Relaxed structures: Al7As5Sb2

Hydrostatic pressure was applied to Al7As5Sb2. The atoms and the lattice relaxed at each pressure.

Al7As5Sb2 (R3m), relaxed in HSE06:
{"group": "R3m", "cell": {"a": 4.117, "c": 70.666}, "sites": [["Al", "3a", 0, 0, 0.0026], ["Al", "3a", 0, 0, 0.1402], ["Al", "3a", 0, 0, 0.2901], ["Al", "3a", 0, 0, 0.4277], ["Al", "3a", 0, 0, 0.5713], ["Al", "3a", 0, 0, 0.7151], ["Al", "3a", 0, 0, 0.8527], ["As", "3a", 0, 0, 0.1054], ["As", "3a", 0, 0, 0.3928], ["As", "3a", 0, 0, 0.6803], ["As", "3a", 0, 0, 0.8179], ["As", "3a", 0, 0, 0.9677], ["Sb", "3a", 0, 0, 0.2524], ["Sb", "3a", 0, 0, 0.5338]]}

Al7As5Sb2 (R3m), relaxed in HISS:
{"group": "R3m", "cell": {"a": 4.098, "c": 70.444}, "sites": [["Al", "3a", 0, 0, 0.0026], ["Al", "3a", 0, 0, 0.1402], ["Al", "3a", 0, 0, 0.2901], ["Al", "3a", 0, 0, 0.4277], ["Al", "3a", 0, 0, 0.5713], ["Al", "3a", 0, 0, 0.7151], ["Al", "3a", 0, 0, 0.8527], ["As", "3a", 0, 0, 0.1054], ["As", "3a", 0, 0, 0.3928], ["As", "3a", 0, 0, 0.6803], ["As", "3a", 0, 0, 0.8179], ["As", "3a", 0, 0, 0.9677], ["Sb", "3a", 0, 0, 0.2525], ["Sb", "3a", 0, 0, 0.5338]]}

Al7As5Sb2 (R3m), at 1.5 GPa, relaxed in HSE06:
{"group": "R3m", "cell": {"a": 4.088, "c": 70.187}, "sites": [["Al", "3a", 0, 0, 0.0026], ["Al", "3a", 0, 0, 0.1402], ["Al", "3a", 0, 0, 0.2901], ["Al", "3a", 0, 0, 0.4277], ["Al", "3a", 0, 0, 0.5713], ["Al", "3a", 0, 0, 0.7151], ["Al", "3a", 0, 0, 0.8526], ["As", "3a", 0, 0, 0.1053], ["As", "3a", 0, 0, 0.3928], ["As", "3a", 0, 0, 0.6803], ["As", "3a", 0, 0, 0.8178], ["As", "3a", 0, 0, 0.9677], ["Sb", "3a", 0, 0, 0.2525], ["Sb", "3a", 0, 0, 0.5339]]}

Al7As5Sb2 (R3m), at 1.5 GPa, relaxed in PBEsol:
{"group": "R3m", "cell": {"a": 4.078, "c": 70.079}, "sites": [["Al", "3a", 0, 0, 0.1475], ["Al", "3a", 0, 0, 0.2848], ["Al", "3a", 0, 0, 0.4287], ["Al", "3a", 0, 0, 0.5724], ["Al", "3a", 0, 0, 0.7098], ["Al", "3a", 0, 0, 0.8599], ["Al", "3a", 0, 0, 0.9973], ["As", "3a", 0, 0, 0.0322], ["As", "3a", 0, 0, 0.1823], ["As", "3a", 0, 0, 0.3197], ["As", "3a", 0, 0, 0.6072], ["As", "3a", 0, 0, 0.8947], ["Sb", "3a", 0, 0, 0.4661], ["Sb", "3a", 0, 0, 0.7473]]}

Al7As5Sb2 (R3m), at 1.5 GPa, relaxed in r2SCAN:
{"group": "R3m", "cell": {"a": 4.085, "c": 70.216}, "sites": [["Al", "3a", 0, 0, 0.1475], ["Al", "3a", 0, 0, 0.2848], ["Al", "3a", 0, 0, 0.4287], ["Al", "3a", 0, 0, 0.5724], ["Al", "3a", 0, 0, 0.7098], ["Al", "3a", 0, 0, 0.8599], ["Al", "3a", 0, 0, 0.9973], ["As", "3a", 0, 0, 0.0322], ["As", "3a", 0, 0, 0.1823], ["As", "3a", 0, 0, 0.3197], ["As", "3a", 0, 0, 0.6072], ["As", "3a", 0, 0, 0.8947], ["Sb", "3a", 0, 0, 0.4661], ["Sb", "3a", 0, 0, 0.7474]]}

Al7As5Sb2 (R3m), at 1.5 GPa, relaxed in HISS:
{"group": "R3m", "cell": {"a": 4.07, "c": 69.998}, "sites": [["Al", "3a", 0, 0, 0.1474], ["Al", "3a", 0, 0, 0.2849], ["Al", "3a", 0, 0, 0.4287], ["Al", "3a", 0, 0, 0.5723], ["Al", "3a", 0, 0, 0.7099], ["Al", "3a", 0, 0, 0.8598], ["Al", "3a", 0, 0, 0.9974], ["As", "3a", 0, 0, 0.0323], ["As", "3a", 0, 0, 0.1822], ["As", "3a", 0, 0, 0.3197], ["As", "3a", 0, 0, 0.6072], ["As", "3a", 0, 0, 0.8947], ["Sb", "3a", 0, 0, 0.4661], ["Sb", "3a", 0, 0, 0.7475]]}

Al7As5Sb2 (R3m), at 3 GPa, relaxed in HSE06:
{"group": "R3m", "cell": {"a": 4.062, "c": 69.748}, "sites": [["Al", "3a", 0, 0, 0.1474], ["Al", "3a", 0, 0, 0.2848], ["Al", "3a", 0, 0, 0.4287], ["Al", "3a", 0, 0, 0.5723], ["Al", "3a", 0, 0, 0.7098], ["Al", "3a", 0, 0, 0.8598], ["Al", "3a", 0, 0, 0.9973], ["As", "3a", 0, 0, 0.0323], ["As", "3a", 0, 0, 0.1823], ["As", "3a", 0, 0, 0.3197], ["As", "3a", 0, 0, 0.6072], ["As", "3a", 0, 0, 0.8947], ["Sb", "3a", 0, 0, 0.4661], ["Sb", "3a", 0, 0, 0.7474]]}

Al7As5Sb2 (R3m), at 3 GPa, relaxed in PBEsol:
{"group": "R3m", "cell": {"a": 4.051, "c": 69.628}, "sites": [["Al", "3a", 0, 0, 0.0027], ["Al", "3a", 0, 0, 0.1401], ["Al", "3a", 0, 0, 0.2903], ["Al", "3a", 0, 0, 0.4276], ["Al", "3a", 0, 0, 0.5713], ["Al", "3a", 0, 0, 0.7152], ["Al", "3a", 0, 0, 0.8525], ["As", "3a", 0, 0, 0.1052], ["As", "3a", 0, 0, 0.3927], ["As", "3a", 0, 0, 0.6803], ["As", "3a", 0, 0, 0.8176], ["As", "3a", 0, 0, 0.9678], ["Sb", "3a", 0, 0, 0.2527], ["Sb", "3a", 0, 0, 0.5339]]}

Al7As5Sb2 (R3m), at 3 GPa, relaxed in r2SCAN:
{"group": "R3m", "cell": {"a": 4.059, "c": 69.782}, "sites": [["Al", "3a", 0, 0, 0.0027], ["Al", "3a", 0, 0, 0.1401], ["Al", "3a", 0, 0, 0.2902], ["Al", "3a", 0, 0, 0.4276], ["Al", "3a", 0, 0, 0.5713], ["Al", "3a", 0, 0, 0.7152], ["Al", "3a", 0, 0, 0.8525], ["As", "3a", 0, 0, 0.1053], ["As", "3a", 0, 0, 0.3928], ["As", "3a", 0, 0, 0.6803], ["As", "3a", 0, 0, 0.8177], ["As", "3a", 0, 0, 0.9678], ["Sb", "3a", 0, 0, 0.2527], ["Sb", "3a", 0, 0, 0.5339]]}

Al7As5Sb2 (R3m), at 3 GPa, relaxed in HISS:
{"group": "R3m", "cell": {"a": 4.045, "c": 69.588}, "sites": [["Al", "3a", 0, 0, 0.1474], ["Al", "3a", 0, 0, 0.2849], ["Al", "3a", 0, 0, 0.4287], ["Al", "3a", 0, 0, 0.5724], ["Al", "3a", 0, 0, 0.7098], ["Al", "3a", 0, 0, 0.8598], ["Al", "3a", 0, 0, 0.9974], ["As", "3a", 0, 0, 0.0322], ["As", "3a", 0, 0, 0.1822], ["As", "3a", 0, 0, 0.3197], ["As", "3a", 0, 0, 0.6072], ["As", "3a", 0, 0, 0.8947], ["Sb", "3a", 0, 0, 0.4661], ["Sb", "3a", 0, 0, 0.7474]]}

Al7As5Sb2 (R3m), at 6 GPa, relaxed in HSE06:
{"group": "R3m", "cell": {"a": 4.014, "c": 68.967}, "sites": [["Al", "3a", 0, 0, 0.0027], ["Al", "3a", 0, 0, 0.1401], ["Al", "3a", 0, 0, 0.2903], ["Al", "3a", 0, 0, 0.4277], ["Al", "3a", 0, 0, 0.5713], ["Al", "3a", 0, 0, 0.7152], ["Al", "3a", 0, 0, 0.8525], ["As", "3a", 0, 0, 0.1052], ["As", "3a", 0, 0, 0.3927], ["As", "3a", 0, 0, 0.6803], ["As", "3a", 0, 0, 0.8176], ["As", "3a", 0, 0, 0.9678], ["Sb", "3a", 0, 0, 0.2527], ["Sb", "3a", 0, 0, 0.5339]]}

Al7As5Sb2 (R3m), at 6 GPa, relaxed in PBEsol:
{"group": "R3m", "cell": {"a": 4.002, "c": 68.827}, "sites": [["Al", "3a", 0, 0, 0.0028], ["Al", "3a", 0, 0, 0.1401], ["Al", "3a", 0, 0, 0.2904], ["Al", "3a", 0, 0, 0.4276], ["Al", "3a", 0, 0, 0.5713], ["Al", "3a", 0, 0, 0.7152], ["Al", "3a", 0, 0, 0.8523], ["As", "3a", 0, 0, 0.1051], ["As", "3a", 0, 0, 0.3927], ["As", "3a", 0, 0, 0.6803], ["As", "3a", 0, 0, 0.8175], ["As", "3a", 0, 0, 0.9678], ["Sb", "3a", 0, 0, 0.2529], ["Sb", "3a", 0, 0, 0.534]]}

Al7As5Sb2 (R3m), at 6 GPa, relaxed in r2SCAN:
{"group": "R3m", "cell": {"a": 4.011, "c": 69.01}, "sites": [["Al", "3a", 0, 0, 0.1476], ["Al", "3a", 0, 0, 0.2848], ["Al", "3a", 0, 0, 0.4287], ["Al", "3a", 0, 0, 0.5724], ["Al", "3a", 0, 0, 0.7097], ["Al", "3a", 0, 0, 0.8599], ["Al", "3a", 0, 0, 0.9973], ["As", "3a", 0, 0, 0.0321], ["As", "3a", 0, 0, 0.1824], ["As", "3a", 0, 0, 0.3197], ["As", "3a", 0, 0, 0.6073], ["As", "3a", 0, 0, 0.8948], ["Sb", "3a", 0, 0, 0.4661], ["Sb", "3a", 0, 0, 0.7472]]}

Al7As5Sb2 (R3m), at 6 GPa, relaxed in HISS:
{"group": "R3m", "cell": {"a": 4.0, "c": 68.852}, "sites": [["Al", "3a", 0, 0, 0.0027], ["Al", "3a", 0, 0, 0.1401], ["Al", "3a", 0, 0, 0.2902], ["Al", "3a", 0, 0, 0.4276], ["Al", "3a", 0, 0, 0.5713], ["Al", "3a", 0, 0, 0.7152], ["Al", "3a", 0, 0, 0.8525], ["As", "3a", 0, 0, 0.1052], ["As", "3a", 0, 0, 0.3928], ["As", "3a", 0, 0, 0.6803], ["As", "3a", 0, 0, 0.8177], ["As", "3a", 0, 0, 0.9678], ["Sb", "3a", 0, 0, 0.2527], ["Sb", "3a", 0, 0, 0.5339]]}
